Relaxed structures: Cu2ZnSnS4

In Cu2ZnSnS4, one Sn atom in 4 was replaced by Ru or Ir. All runs used one cell of 32 atoms, in which the atoms and the lattice relaxed.

Ru substituting for Sn in Cu2ZnSnS4 (I-4), 1 in 4, relaxed in r2SCAN:
{"group": "I-4", "cell": {"a": 7.597, "c": 21.478}, "sites": [["Cu", "4e", 0, 0, 0.2481], ["Cu", "4f", 0, 0.5, 0.5043], ["Cu", "8g", 0.2414, 0.2499, 0.6225], ["Ru", "2b", 0, 0, 0.5], ["S", "8g", 0.0035, 0.759, 0.8167], ["S", "8g", 0.0035, 0.2453, 0.5596], ["S", "8g", 0.0039, 0.7633, 0.3144], ["S", "8g", 0.004, 0.2629, 0.0642], ["Sn", "2a", 0, 0, 0], ["Sn", "2c", 0, 0.5, 0.25], ["Sn", "2d", 0, 0.5, 0.75], ["Zn", "8g", 0.2444, 0.7527, 0.6227]]}

Ru substituting for Sn in Cu2ZnSnS4 (I-4), 1 in 4, relaxed in PBEsol:
{"group": "I-4", "cell": {"a": 7.539, "c": 21.326}, "sites": [["Cu", "4e", 0, 0, 0.248], ["Cu", "4f", 0, 0.5, 0.5042], ["Cu", "8g", 0.2426, 0.2494, 0.6226], ["Ru", "2b", 0, 0, 0.5], ["S", "8g", 0.0048, 0.7617, 0.8173], ["S", "8g", 0.0049, 0.2456, 0.5595], ["S", "8g", 0.005, 0.7665, 0.3147], ["S", "8g", 0.005, 0.2662, 0.0644], ["Sn", "2a", 0, 0, 0], ["Sn", "2c", 0, 0.5, 0.25], ["Sn", "2d", 0, 0.5, 0.75], ["Zn", "8g", 0.2439, 0.7525, 0.6225]]}

Ru substituting for Sn in Cu2ZnSnS4 (I-4), 1 in 4, relaxed in r2SCAN+rVV10:
{"group": "I-4", "cell": {"a": 7.565, "c": 21.392}, "sites": [["Cu", "4e", 0, 0, 0.2481], ["Cu", "4f", 0, 0.5, 0.5044], ["Cu", "8g", 0.2415, 0.2499, 0.6226], ["Ru", "2b", 0, 0, 0.5], ["S", "8g", 0.0035, 0.7595, 0.8168], ["S", "8g", 0.0037, 0.2458, 0.5597], ["S", "8g", 0.0041, 0.7639, 0.3144], ["S", "8g", 0.0041, 0.2636, 0.0642], ["Sn", "2a", 0, 0, 0], ["Sn", "2c", 0, 0.5, 0.25], ["Sn", "2d", 0, 0.5, 0.75], ["Zn", "8g", 0.2443, 0.7528, 0.6226]]}

Ir substituting for Sn in Cu2ZnSnS4 (I-4), 1 in 4, spin-polarized, relaxed in r2SCAN:
{"group": "I-4", "cell": {"a": 7.632, "c": 21.316}, "sites": [["Cu", "4e", 0, 0, 0.2485], ["Cu", "4f", 0, 0.5, 0.5027], ["Cu", "8g", 0.24, 0.2503, 0.6223], ["Ir", "2b", 0, 0, 0.5], ["S", "8g", 0.0034, 0.7633, 0.3149], ["S", "8g", 0.0035, 0.759, 0.8165], ["S", "8g", 0.0041, 0.2617, 0.0647], ["S", "8g", 0.0041, 0.2501, 0.5585], ["Sn", "2a", 0, 0, 0], ["Sn", "2c", 0, 0.5, 0.25], ["Sn", "2d", 0, 0.5, 0.75], ["Zn", "8g", 0.2427, 0.7515, 0.6221]]}

Ir substituting for Sn in Cu2ZnSnS4 (I-4), 1 in 4, spin-polarized, relaxed in PBEsol:
{"group": "I-4", "cell": {"a": 7.568, "c": 21.21}, "sites": [["Cu", "4e", 0, 0, 0.248], ["Cu", "4f", 0, 0.5, 0.503], ["Cu", "8g", 0.2419, 0.2497, 0.6226], ["Ir", "2b", 0, 0, 0.5], ["S", "8g", 0.0047, 0.7668, 0.3151], ["S", "8g", 0.0048, 0.762, 0.8172], ["S", "8g", 0.005, 0.2655, 0.0648], ["S", "8g", 0.0056, 0.2496, 0.5588], ["Sn", "2a", 0, 0, 0], ["Sn", "2c", 0, 0.5, 0.25], ["Sn", "2d", 0, 0.5, 0.75], ["Zn", "8g", 0.2427, 0.7518, 0.6222]]}

Ir substituting for Sn in Cu2ZnSnS4 (I-4), 1 in 4, spin-polarized, relaxed in r2SCAN+rVV10:
{"group": "I-4", "cell": {"a": 7.6, "c": 21.227}, "sites": [["Cu", "4e", 0, 0, 0.2484], ["Cu", "4f", 0, 0.5, 0.5026], ["Cu", "8g", 0.2401, 0.2504, 0.6225], ["Ir", "2b", 0, 0, 0.5], ["S", "8g", 0.0035, 0.7596, 0.8166], ["S", "8g", 0.0035, 0.7639, 0.315], ["S", "8g", 0.0043, 0.2623, 0.0648], ["S", "8g", 0.0044, 0.2505, 0.5586], ["Sn", "2a", 0, 0, 0], ["Sn", "2c", 0, 0.5, 0.25], ["Sn", "2d", 0, 0.5, 0.75], ["Zn", "8g", 0.2426, 0.7516, 0.622]]}
